Relaxed structures: Mn4FeNi5

Films of Mn4FeNi5 were cut with (110) or (101) faces. Each has the bulk's composition, and bare surfaces. Indices refer to the conventional cell of the ordered crystal (P4/mmm). On the cubic axes of the simpler crystal in which Mn and Fe aren't told apart, (110) is of the type {110} and (101) is of the type {510}. The in-plane lattice was held at the bulk's, and all atoms relaxed.

Mn4FeNi5 (P4/mmm), spin-polarized, relaxed in r2SCAN:
{"group": "P4/mmm", "cell": {"a": 2.816, "c": 15.381}, "sites": [["Fe", "1b", 0, 0, 0.5], ["Mn", "2g", 0, 0, 0.1], ["Mn", "2g", 0, 0, 0.3003], ["Ni", "1c", 0.5, 0.5, 0], ["Ni", "2h", 0.5, 0.5, 0.2001], ["Ni", "2h", 0.5, 0.5, 0.4038]]}

Mn4FeNi5 (P4/mmm), spin-polarized, relaxed in PBEsol:
{"group": "P4/mmm", "cell": {"a": 2.736, "c": 15.556}, "sites": [["Fe", "1b", 0, 0, 0.5], ["Mn", "2g", 0, 0, 0.1005], ["Mn", "2g", 0, 0, 0.3013], ["Ni", "1c", 0.5, 0.5, 0], ["Ni", "2h", 0.5, 0.5, 0.2011], ["Ni", "2h", 0.5, 0.5, 0.4016]]}

The (110) surface of Mn4FeNi5 (P4/mmm), 7.7 Å film, spin-polarized, relaxed in r2SCAN:
40
Lattice="15.4027 0 0 0 3.9795 0 0 0 18.7726" pbc="T T F"
Mn 1.515 1.99 6.26
Mn 4.692 1.99 6.272
Mn 10.71 1.99 6.272
Mn 13.887 1.99 6.26
Ni 0 0 6.488
Ni 3.049 0 6.467
Ni 12.354 0 6.467
Ni 6.3 0 6.669
Ni 9.103 0 6.669
Fe 7.701 1.99 6.687
Ni 3.036 1.99 8.336
Ni 12.366 1.99 8.336
Mn 1.521 0 8.374
Mn 4.524 0 8.357
Mn 10.879 0 8.357
Mn 13.882 0 8.374
Ni 0 1.99 8.355
Ni 6.011 1.99 8.428
Ni 9.391 1.99 8.428
Fe 7.701 0 8.584
Fe 7.701 1.99 10.188
Ni 6.011 0 10.345
Ni 9.391 0 10.345
Ni 0 0 10.417
Ni 3.036 0 10.437
Ni 12.366 0 10.437
Mn 1.521 1.99 10.399
Mn 4.524 1.99 10.415
Mn 10.879 1.99 10.415
Mn 13.882 1.99 10.399
Fe 7.701 0 12.085
Ni 6.3 1.99 12.103
Ni 9.103 1.99 12.103
Ni 0 1.99 12.284
Ni 3.049 1.99 12.306
Ni 12.354 1.99 12.306
Mn 1.515 0 12.513
Mn 4.692 0 12.501
Mn 10.71 0 12.501
Mn 13.887 0 12.513

The (110) surface of Mn4FeNi5 (P4/mmm), 7.7 Å film, spin-polarized, relaxed in PBEsol:
40
Lattice="15.5599 0 0 0 3.8697 0 0 0 18.7726" pbc="T T F"
Mn 4.691 1.935 6.342
Mn 10.869 1.935 6.342
Mn 1.531 1.935 6.364
Mn 14.029 1.935 6.364
Ni 0 0 6.613
Ni 3.073 0 6.574
Ni 12.487 0 6.574
Ni 6.334 0 6.726
Ni 9.226 0 6.726
Fe 7.78 1.935 6.802
Mn 1.553 0 8.412
Mn 4.587 0 8.371
Mn 10.973 0 8.371
Mn 14.007 0 8.412
Ni 0 1.935 8.407
Ni 3.109 1.935 8.38
Ni 6.063 1.935 8.45
Ni 9.497 1.935 8.45
Ni 12.451 1.935 8.38
Fe 7.78 0 8.613
Fe 7.78 1.935 10.16
Ni 6.063 0 10.323
Ni 9.497 0 10.323
Ni 0 0 10.365
Ni 3.109 0 10.393
Ni 12.451 0 10.393
Mn 1.553 1.935 10.361
Mn 4.587 1.935 10.401
Mn 10.973 1.935 10.401
Mn 14.007 1.935 10.361
Fe 7.78 0 11.97
Ni 6.334 1.935 12.047
Ni 9.226 1.935 12.047
Ni 0 1.935 12.16
Ni 3.073 1.935 12.198
Ni 12.487 1.935 12.198
Mn 1.531 0 12.409
Mn 4.691 0 12.431
Mn 10.869 0 12.431
Mn 14.029 0 12.409

The (101) surface of Mn4FeNi5 (P4/mmm), 10.7 Å film, spin-polarized, relaxed in r2SCAN:
40
Lattice="15.6566 0 0 0 2.8139 0 0 0 23.1975" pbc="T T F"
Mn 1.694 0 6.201
Ni 9.208 1.407 6.743
Mn 4.689 0 6.854
Ni 12.497 1.407 6.937
Ni 15.653 1.407 7.345
Fe 7.593 0 7.829
Ni 2.891 1.407 7.914
Mn 10.781 0 7.956
Mn 13.842 0 8.384
Ni 5.736 1.407 8.617
Mn 1.08 0 9.007
Ni 9.062 1.407 9.263
Ni 12.092 1.407 9.628
Mn 4.017 0 9.686
Fe 7.157 0 10.236
Ni 15.006 1.407 10.157
Ni 2.233 1.407 10.732
Mn 10.352 0 10.806
Mn 13.309 0 11.306
Ni 5.335 1.407 11.328
Mn 0.526 0 11.891
Ni 8.5 1.407 11.87
Mn 3.483 0 12.391
Ni 11.602 1.407 12.466
Fe 6.678 0 12.962
Ni 14.485 1.407 13.04
Mn 9.818 0 13.511
Ni 1.744 1.407 13.57
Ni 4.773 1.407 13.935
Mn 12.756 0 14.191
Ni 8.099 1.407 14.581
Mn 15.65 0 14.813
Mn 3.054 0 15.242
Ni 10.944 1.407 15.284
Fe 6.242 0 15.369
Ni 13.838 1.407 15.852
Mn 9.146 0 16.343
Ni 1.339 1.407 16.261
Ni 4.627 1.407 16.454
Mn 12.141 0 16.996

The (101) surface of Mn4FeNi5 (P4/mmm), 10.7 Å film, spin-polarized, relaxed in PBEsol:
40
Lattice="15.7986 0 0 0 2.7363 0 0 0 23.1975" pbc="T T F"
Mn 1.726 0 6.375
Ni 9.26 1.368 6.818
Mn 4.733 0 6.98
Ni 12.524 1.368 7.09
Ni 15.767 1.368 7.447
Fe 7.597 0 7.865
Ni 2.952 1.368 8.026
Mn 10.803 0 8.054
Mn 13.953 0 8.449
Ni 5.763 1.368 8.721
Mn 1.089 0 9.073
Ni 9.043 1.368 9.289
Ni 12.19 1.368 9.661
Mn 4.046 0 9.785
Ni 15.14 1.368 10.184
Fe 7.176 0 10.285
Mn 10.431 0 10.786
Ni 2.242 1.368 10.782
Mn 13.436 0 11.302
Ni 5.394 1.368 11.371
Ni 8.567 1.368 11.826
Mn 0.525 0 11.895
Mn 3.53 0 12.412
Ni 11.718 1.368 12.415
Fe 6.784 0 12.912
Ni 14.619 1.368 13.013
Mn 9.914 0 13.413
Ni 1.771 1.368 13.537
Ni 4.918 1.368 13.908
Mn 12.871 0 14.125
Ni 8.197 1.368 14.476
Mn 0.007 0 14.748
Mn 3.158 0 15.143
Ni 11.008 1.368 15.172
Fe 6.363 0 15.333
Ni 13.993 1.368 15.751
Ni 1.436 1.368 16.107
Mn 9.228 0 16.217
Ni 4.701 1.368 16.379
Mn 12.235 0 16.823
